Relaxed structures: Zr8C3N5

The amount of Nb in Zr8C3N5 was varied, by putting it in place of one Zr atom (site 2 of 4) in cells of 32 and 16 atoms. In each cell the atoms and the lattice relaxed.

Nb substituting for Zr (site 2 of 4) in Zr8C3N5 (Cmm2), 6.25% Nb, relaxed in PBE (Quantum ESPRESSO):
32
Lattice="-6.544 0 0 3.272 -4.6225 6.546 3.272 4.6255 6.5481" pbc="T T T"
N -3.272 -0.01 1.615
N 0 -0.009 1.61
Zr -4.89 0.001 3.273
Zr -1.654 0.001 3.273
Zr -3.272 -2.287 4.888
Zr 0 -2.329 4.859
C -3.272 -0.003 4.93
N 0 0.008 4.945
Zr -3.272 2.291 4.892
Zr 0 2.333 4.905
Zr -1.647 0.018 6.531
Zr 1.647 0.018 6.531
Zr -1.616 4.613 6.537
Zr 1.616 4.613 6.537
N -1.631 -2.312 6.554
N 1.631 -2.312 6.554
N -1.622 2.315 6.573
N 1.622 2.315 6.573
Zr 0 -2.269 8.201
Zr 3.272 -2.334 8.208
N 0 0.014 8.17
N 3.272 0.011 8.154
Zr 3.272 2.336 8.193
Nb 0 2.261 8.281
C -1.635 -2.31 9.81
C 1.635 -2.31 9.81
Zr 1.636 0.004 9.826
Zr 4.908 0.004 9.826
C -1.611 2.312 9.784
C 1.611 2.312 9.784
N 0 0.009 11.491
C 3.272 -0.003 11.481

Nb substituting for Zr (site 2 of 4) in Zr8C3N5 (Cmm2), 12.5% Nb, relaxed in PBE (Quantum ESPRESSO):
16
Lattice="3.2628 -4.6141 -0.0024 3.2628 4.6141 0.0024 0 0.0034 6.5271" pbc="T T T"
N 1.64 -2.308 0.017
N 4.885 -2.308 0.017
N 3.263 0.004 1.609
Zr 3.263 2.351 1.634
N 3.263 4.612 1.617
Nb 3.263 -2.367 1.721
C 1.653 -2.307 3.234
C 4.873 -2.307 3.234
Zr 1.64 0.005 3.253
Zr 4.886 0.005 3.253
Zr 3.263 2.291 4.846
N 3.263 -4.6 4.927
Zr 3.263 -2.282 4.887
C 3.263 -0.007 4.918
Zr 1.647 0.008 6.523
Zr 4.879 0.008 6.523
